Relaxed structures: ZrNbO4

Films of ZrNbO4 with (110) faces were cut to different thicknesses. Each has the bulk's composition, and bare surfaces. Indices refer to the conventional cell of the ordered crystal (I41md). On the tetragonal axes of the simpler crystal in which Zr and Nb aren't told apart, (110) is of the type {100}. The in-plane lattice was held at the bulk's, and all atoms relaxed.

ZrNbO4 (I41md), relaxed in PBEsol (Quantum ESPRESSO):
{"group": "I4_1md", "cell": {"a": 6.824, "c": 6.297}, "sites": [["Nb", "4a", 0, 0, 0.2509], ["O", "8b", 0, 0.3, 0.2675], ["O", "8b", 0, 0.3049, 0.7477], ["Zr", "4a", 0, 0, 0.7523]]}

The (110) surface of ZrNbO4 (I41md), 4.8 Å film, relaxed in r2SCAN (VASP):
12
Lattice="5.7833 0.0259 0 -2.3058 5.3038 0 0 0 17.3443" pbc="T T F"
O -0.616 2.335 6.385
O 1.155 4.842 6.428
Nb -0.082 3.823 7.404
Zr 3.902 1.218 7.469
O 2.064 0.459 8.418
O 3.892 3.133 8.485
O 5.045 0.481 8.859
O 0.911 3.111 8.927
Nb 1.071 1.172 9.94
Zr 2.749 3.869 9.875
O 2.308 2.19 10.916
O -1.769 4.987 10.959

The (110) surface of ZrNbO4 (I41md), 4.8 Å film, relaxed in PBEsol (Quantum ESPRESSO):
12
Lattice="5.7614 0.0001 0 -2.3207 5.2734 0 0 0 17.3443" pbc="T T F"
O -0.646 2.332 6.367
O 1.139 4.794 6.435
Nb -0.105 3.793 7.418
Zr 3.884 1.191 7.469
O 2.057 0.431 8.427
O 3.878 3.103 8.49
O 5.038 0.466 8.854
O 0.897 3.068 8.917
Nb 1.055 1.156 9.926
Zr 2.723 3.828 9.875
O 2.299 2.157 10.91
O -1.806 4.968 10.977

The (110) surface of ZrNbO4 (I41md), 7.2 Å film, relaxed in r2SCAN (VASP):
18
Lattice="5.7833 0.0259 0 -2.3058 5.3038 0 0 0 19.7566" pbc="T T F"
O -0.618 2.348 6.443
O 0.97 4.947 6.424
Nb -0.279 3.929 7.404
Zr 3.769 1.31 7.538
O 3.66 3.326 8.22
O 1.885 0.573 8.335
O 0.743 3.217 8.805
O 4.887 0.592 8.95
Nb 0.917 1.406 9.878
Zr 2.534 3.883 9.878
O -1.426 4.711 10.807
O 2.646 1.976 10.952
O -0.234 1.956 11.421
O 1.57 4.689 11.537
Zr -0.319 3.978 12.219
Nb 3.709 1.327 12.352
O 2.398 0.38 13.314
O 4.137 2.88 13.332

The (110) surface of ZrNbO4 (I41md), 7.2 Å film, relaxed in PBEsol (Quantum ESPRESSO):
18
Lattice="5.7614 0.0001 0 -2.3207 5.2734 0 0 0 19.7566" pbc="T T F"
O -0.648 2.333 6.448
O 0.956 4.921 6.431
Nb -0.29 3.906 7.419
Zr 3.735 1.298 7.56
O 3.63 3.315 8.22
O 1.855 0.542 8.333
O 0.727 3.149 8.8
O 4.859 0.583 8.969
Nb 0.901 1.381 9.878
Zr 2.516 3.857 9.878
O -1.423 4.682 10.787
O 2.59 1.934 10.957
O -0.251 1.916 11.423
O 1.572 4.658 11.537
Zr -0.316 3.941 12.196
Nb 3.692 1.308 12.337
O 2.396 0.347 13.308
O 4.119 2.858 13.325

The (110) surface of ZrNbO4 (I41md), 9.6 Å film, relaxed in r2SCAN (VASP):
24
Lattice="5.7833 0.0259 0 -2.3058 5.3038 0 0 0 22.1689" pbc="T T F"
O -0.563 2.337 6.449
O 1.04 4.878 6.433
Zr 3.846 1.257 7.539
Nb -0.182 3.881 7.452
O 1.937 0.543 8.278
O 3.785 3.238 8.317
O 0.917 3.207 8.8
O 4.97 0.493 8.909
Nb 0.952 1.373 9.864
Zr 2.677 3.861 10.013
O -1.338 4.748 10.719
O 2.588 1.804 10.876
O -0.304 1.792 11.293
O 1.554 4.761 11.45
Zr -0.214 3.848 12.156
Nb 3.844 1.386 12.305
O 2.079 0.48 13.26
O 3.808 3.22 13.369
O 4.829 0.556 13.891
O 0.894 3.225 13.852
Zr 0.954 1.244 14.63
Nb 2.71 3.894 14.717
O 2.329 2.35 15.72
O -1.851 4.865 15.736

The (110) surface of ZrNbO4 (I41md), 9.6 Å film, relaxed in PBEsol (Quantum ESPRESSO):
24
Lattice="5.7614 0.0001 0 -2.3207 5.2734 0 0 0 22.1689" pbc="T T F"
O 1.012 4.85 6.438
O -0.578 2.31 6.465
Nb -0.195 3.852 7.471
Zr 3.822 1.231 7.562
O 1.92 0.522 8.286
O 3.767 3.206 8.338
O 0.921 3.185 8.809
O 4.952 0.456 8.92
Nb 0.924 1.355 9.86
Zr 2.663 3.808 10.034
O -1.34 4.737 10.722
O 2.545 1.773 10.882
O -0.336 1.773 11.287
O 1.541 4.737 11.447
Zr -0.217 3.808 12.135
Nb 3.805 1.355 12.309
O 2.071 0.456 13.249
O 3.802 3.185 13.36
O 0.887 3.206 13.831
O 4.8 0.522 13.883
Zr 0.941 1.231 14.607
Nb 2.685 3.852 14.698
O 2.303 2.31 15.704
O -1.869 4.85 15.731
